Relaxed structures: TaNbAsP

Films of TaNbAsP with (010) faces were cut to different thicknesses. Each has the bulk's composition, and bare surfaces. Indices refer to the conventional cell of the ordered crystal (Imm2). The in-plane lattice was held at the bulk's, and all atoms relaxed.

TaNbAsP (Imm2), relaxed in PBE (VASP):
{"group": "Imm2", "cell": {"a": 3.375, "b": 3.432, "c": 11.584}, "sites": [["As", "2b", 0, 0.5, 0.6672], ["Nb", "2b", 0, 0.5, 0.2546], ["P", "2a", 0, 0, 0.9177], ["Ta", "2a", 0, 0, 0.4953]]}

The (010) surface of TaNbAsP (Imm2), 3.4 Å film, relaxed in PBE (VASP):
8
Lattice="3.375 0 0 0 11.5836 0 0 0 14.7162" pbc="T T F"
As 0 7.481 4.923
Nb 1.687 8.653 6.618
Ta 0 6.297 7.119
P 0 10.404 7.172
P 1.687 4.613 7.545
Ta 1.687 0.506 7.597
Nb 0 2.861 8.099
As 1.687 1.69 9.793

The (010) surface of TaNbAsP (Imm2), 5.1 Å film, relaxed in PBE (VASP):
12
Lattice="3.375 0 0 0 11.5836 0 0 0 16.4324" pbc="T T F"
As 0 7.587 6.418
Nb 0 3.006 6.475
P 1.687 4.779 6.518
Ta 1.687 0.141 6.895
As 1.687 2.254 8.216
Ta 0 5.711 8.216
Nb 1.687 8.541 8.216
P 0 10.435 8.216
Ta 1.687 0.141 9.537
P 1.687 4.779 9.914
Nb 0 3.006 9.957
As 0 7.587 10.014

The (010) surface of TaNbAsP (Imm2), 6.9 Å film, relaxed in PBE (VASP):
16
Lattice="3.375 0 0 0 11.5836 0 0 0 18.1486" pbc="T T F"
As 0 7.602 6.257
P 1.687 4.56 6.495
Nb 0 2.75 6.735
Ta 1.687 0.289 6.785
Nb 1.687 8.824 7.921
Ta 0 5.689 8.019
P 0 10.762 8.249
As 1.687 2.029 8.56
As 0 7.821 9.588
P 1.687 4.97 9.9
Ta 1.687 11.481 10.13
Nb 0 3.032 10.227
Ta 0 6.081 11.364
Nb 1.687 8.542 11.414
P 0 10.352 11.653
As 1.687 1.81 11.891
